MgLu2HfO6 (R3)

MgLu2HfO6 was built from MgSc2HfO6 (R3) by replacing Sc by Lu.

Our DFT code relaxed the cell in PBEsol, with our DFT code's soft PAW datasets, plane waves to 420 eV, Gaussian smearing of 0.02 eV. That geometry also served for the hybrid HSE06 (our DFT code). A copy was also relaxed with the machine-learned potential MACE-MPA-0.

Computing times, on virtual CPUs of a shared AMD EPYC server
Method | k-points | One run
PBEsol (our DFT code) | 6×6×6 | 45 s on 1 CPU
r2SCAN (our DFT code) | 6×6×6 | 36 s on 1 CPU
mBEEF (VASP) | 6×6×6 | not given
DD-RSH-CAM (VASP) | 3×3×3 | not given
HSE06 (our DFT code) | 3×3×3 | 52 s on 1 CPU
HSE06+BSE (VASP) | 5×5×5 | not given
MACE-MPA-0 | n/a | under 1 s on 1 CPU
One run is the wall time to compute the 10-atom cell from scratch, at fixed geometry with those k-points, plus any analysis of its bands, orbitals and charges, which differs between methods. One run of DD-RSH-CAM (VASP) leaves out the run for its permittivity. Semilocal runs correct the energies, forces and stresses of HSE06 (our DFT code) for a coarse k-mesh, and a single run's time leaves them out. The time of a method with +BSE in its name includes its semilocal bands and screening, but not the run whose gap it borrows.

The HSE06 k-mesh is coarse, which can put its gap about 0.05 eV off.

The crystal is trigonal (R3). Its primitive cell in JSON:
{"lattice_angstrom": [[2.7282, 1.5751, 4.7783], [-2.7282, 1.5751, 4.7783], [0.0, -3.1503, 4.7783]], "species": ["O", "O", "O", "O", "O", "O", "Mg", "Lu", "Lu", "Hf"], "fractional": [[0.2085, 0.6131, 0.8663], [0.6131, 0.8663, 0.2085], [0.8663, 0.2085, 0.6131], [0.3755, 0.1168, 0.6998], [0.1168, 0.6998, 0.3755], [0.6998, 0.3755, 0.1168], [0.0, 0.0, 0.0], [0.7828, 0.7828, 0.7828], [0.284, 0.284, 0.284], [0.498, 0.498, 0.498]]}

Property | Method and value
Band gap (eV) | PBEsol gives 4.48, HSE06 gives 6.34
Formation energy (eV/atom) | PBEsol gives −3.381, MACE-MPA-0 gives −3.578
Volume per atom (Å³) | PBEsol gives 12.32, MACE-MPA-0 gives 12.63
Mean static permittivity | PBEsol gives 15.0
Bulk modulus (GPa) | PBEsol gives 148, MACE-MPA-0 gives 143
Harmonic-mean electron mass (m_e) | PBEsol gives 0.423, HSE06 gives 0.439

In PBEsol the gap is direct; the valence edge is mainly O p. Excitons were added by the Bethe-Salpeter equation (HSE06+BSE, in VASP), on PBEsol bands moved rigidly to the gap of HSE06. The equation's k-mesh and limited bands can put its refractive index 5% off, or 10% near the absorption edge. HSE06's gap is often 1 to 3 eV too narrow in a wide-gap crystal, and about 1 eV in a thin film, which puts the excitons too low by as much, and an index up to 15% too high. In HSE06+BSE, the mean refractive index at 589 nm is 2.05.

At 0 K, PBEsol finds no imaginary vibration at the zone centre.